Relaxed structures: InCuO

In InCuO at 2.5 GPa, every In atom was replaced by Li or K. Each began in the structure of InCuO, and the atoms and the lattice relaxed at 2.5 GPa within its symmetry.

LiCuO (C2/c), at 2.5 GPa, relaxed in r2SCAN (VASP):
{"group": "C2/c", "cell": {"a": 6.373, "b": 6.966, "c": 6.014, "beta": 102.46}, "sites": [["Cu", "4d", 0.25, 0.25, 0.5], ["Cu", "4e", 0, 0.4961, 0.25], ["Li", "4c", 0.25, 0.25, 0], ["Li", "4e", 0, 0.0064, 0.25], ["O", "8f", 0.2209, 0.0007, 0.5798]]}

LiCuO (C2/c), at 2.5 GPa, relaxed in PBEsol (VASP):
{"group": "C2/c", "cell": {"a": 6.35, "b": 6.97, "c": 5.997, "beta": 102.41}, "sites": [["Cu", "4d", 0.25, 0.25, 0.5], ["Cu", "4e", 0, 0.4947, 0.25], ["Li", "4c", 0.25, 0.25, 0], ["Li", "4e", 0, 0.0064, 0.25], ["O", "8f", 0.2211, 0.002, 0.5801]]}

KCuO (C2/c), at 2.5 GPa, relaxed in r2SCAN (VASP):
{"group": "C2/c", "cell": {"a": 7.113, "b": 8.508, "c": 7.56, "beta": 107.27}, "sites": [["Cu", "4d", 0.25, 0.25, 0.5], ["Cu", "4e", 0, 0.4381, 0.25], ["K", "4c", 0.25, 0.25, 0], ["K", "4e", 0, 0.0198, 0.25], ["O", "8f", 0.2477, 0.4459, 0.4088]]}

KCuO (C2/c), at 2.5 GPa, relaxed in PBEsol (VASP):
{"group": "C2/c", "cell": {"a": 7.01, "b": 8.485, "c": 7.579, "beta": 107.13}, "sites": [["Cu", "4d", 0.25, 0.25, 0.5], ["Cu", "4e", 0, 0.4373, 0.25], ["K", "4c", 0.25, 0.25, 0], ["K", "4e", 0, 0.0214, 0.25], ["O", "8f", 0.2483, 0.4462, 0.4108]]}
